Relaxed structures: CoWP

Films of CoWP with (100) faces were cut to different thicknesses. Each has the bulk's composition, and bare surfaces. Indices refer to the conventional cell of the ordered crystal (Pnma). The in-plane lattice was held at the bulk's, and all atoms relaxed.

The (100) surface of CoWP (Pnma), 5.8 Å film, relaxed in PBE (GPAW):
12
Lattice="3.7586 0 0 0 6.7545 0 0 0 18.5811" pbc="T T F"
P 2.819 5.914 6.509
Co 0.94 0.238 6.933
W 0.94 4.567 7.775
W 2.819 2.323 8.087
Co 2.819 6.329 8.695
P 0.94 0.891 9.019
P 2.819 4.268 9.562
Co 0.94 2.952 9.886
W 0.94 5.7 10.495
W 2.819 1.19 10.806
Co 2.819 3.616 11.648
P 0.94 2.537 12.072

The (100) surface of CoWP (Pnma), 8.7 Å film, relaxed in PBE (GPAW):
18
Lattice="3.7586 0 0 0 6.7545 0 0 0 21.4741" pbc="T T F"
P 2.819 5.923 6.519
Co 0.94 0.183 6.999
W 0.94 4.465 7.731
W 2.819 2.242 8.046
Co 2.819 6.273 8.746
P 0.94 0.838 9.072
P 2.819 4.182 9.422
Co 0.94 2.884 9.916
W 0.94 5.62 10.567
W 2.819 1.135 10.907
Co 2.819 3.871 11.558
P 0.94 2.572 12.053
P 2.819 5.917 12.402
Co 0.94 0.482 12.728
W 0.94 4.512 13.428
W 2.819 2.29 13.744
Co 2.819 6.571 14.475
P 0.94 0.832 14.955

The (100) surface of CoWP (Pnma), 11.6 Å film, relaxed in PBE (GPAW):
24
Lattice="3.7586 0 0 0 6.7545 0 0 0 24.367" pbc="T T F"
P 2.819 5.953 6.503
Co 0.94 0.216 7.001
W 0.94 4.484 7.732
W 2.819 2.294 8.055
Co 2.819 6.312 8.717
P 0.94 0.859 9.084
P 2.819 4.222 9.435
Co 0.94 2.909 9.941
W 0.94 5.639 10.526
W 2.819 1.177 10.88
Co 2.819 3.877 11.594
P 0.94 2.586 12.086
P 2.819 5.963 12.281
Co 0.94 0.499 12.773
W 0.94 4.554 13.487
W 2.819 2.261 13.841
Co 2.819 6.286 14.426
P 0.94 0.845 14.932
P 2.819 4.236 15.283
Co 0.94 2.934 15.65
W 0.94 5.671 16.312
W 2.819 1.107 16.635
Co 2.819 3.593 17.366
P 0.94 2.576 17.864
